Relaxed structures: Sn2SSe3

In Sn2SSe3, every Sn atom was replaced by Si, Zr or Hf. Each began in the structure of Sn2SSe3, and the atoms and the lattice relaxed within its symmetry.

Sn2SSe3 (C2), relaxed in PBE (CP2K) (doubtful: it relaxed to a cell whose proportions differ from the given one's by over 8%):
{"group": "C2", "cell": {"a": 8.775, "b": 10.474, "c": 8.77, "beta": 91.01}, "sites": [["S", "4c", 0.2392, 0.1253, 0.0071], ["Se", "4c", 0.0016, 0.8753, 0.7477], ["Se", "4c", 0.0089, 0.3747, 0.7552], ["Se", "4c", 0.2463, 0.1248, 0.5007], ["Sn", "2a", 0, 0.0023, 0], ["Sn", "2b", 0, 0.499, 0.5], ["Sn", "4c", 0.2447, 0.2493, 0.2458]]}

Si2SSe3 (C2), relaxed in PBE (CP2K):
{"group": "C2", "cell": {"a": 8.308, "b": 9.166, "c": 8.305, "beta": 91.21}, "sites": [["S", "4c", 0.224, 0.1254, 0.0199], ["Se", "4c", 0.0047, 0.3763, 0.2567], ["Se", "4c", 0.0154, 0.8738, 0.7632], ["Se", "4c", 0.2414, 0.6246, 0.5144], ["Si", "2a", 0, 0.0046, 0], ["Si", "2b", 0, 0.4993, 0.5], ["Si", "4c", 0.2434, 0.248, 0.2427]]}

Zr2SSe3 (C2), relaxed in PBE (CP2K):
{"group": "C2", "cell": {"a": 8.686, "b": 10.933, "c": 8.674, "beta": 90.47}, "sites": [["S", "4c", 0.2342, 0.1242, 0.0144], ["Se", "4c", 0.0013, 0.3761, 0.2497], ["Se", "4c", 0.0046, 0.874, 0.7553], ["Se", "4c", 0.2474, 0.6259, 0.5032], ["Zr", "2a", 0, 0.004, 0], ["Zr", "2b", 0, 0.4996, 0.5], ["Zr", "4c", 0.2474, 0.2481, 0.2455]]}

Hf2SSe3 (C2), relaxed in PBE (CP2K):
{"group": "C2", "cell": {"a": 8.643, "b": 10.77, "c": 8.632, "beta": 90.58}, "sites": [["Hf", "2a", 0, 0.004, 0], ["Hf", "2b", 0, 0.4995, 0.5], ["Hf", "4c", 0.247, 0.2481, 0.246], ["S", "4c", 0.2326, 0.1245, 0.0159], ["Se", "4c", 0.002, 0.3763, 0.2505], ["Se", "4c", 0.0059, 0.8737, 0.7566], ["Se", "4c", 0.2466, 0.6256, 0.5041]]}

Zr2SSe3 (C2), held on the lattice of Sn2SSe3, relaxed in PBEsol (VASP):
{"group": "C2", "cell": {"a": 8.198, "b": 10.575, "c": 8.194, "beta": 90.85}, "sites": [["S", "4c", 0.2486, 0.124, 0], ["Se", "4c", 0.0101, 0.3762, 0.7649], ["Se", "4c", 0.0118, 0.874, 0.258], ["Se", "4c", 0.2405, 0.1262, 0.5089], ["Zr", "2a", 0, 0.0042, 0], ["Zr", "2b", 0, 0.4984, 0.5], ["Zr", "4c", 0.25, 0.2484, 0.2443]]}

Zr2SSe3 (C2), held on the lattice of Sn2SSe3, relaxed in PBE (CP2K):
{"group": "C2", "cell": {"a": 8.773, "b": 10.478, "c": 8.767, "beta": 91.01}, "sites": [["S", "4c", 0.2354, 0.1243, 0.0129], ["Se", "4c", 0.0004, 0.3768, 0.2474], ["Se", "4c", 0.002, 0.8733, 0.7542], ["Se", "4c", 0.2482, 0.6257, 0.5028], ["Zr", "2a", 0, 0.0038, 0], ["Zr", "2b", 0, 0.4987, 0.5], ["Zr", "4c", 0.2478, 0.2485, 0.2454]]}
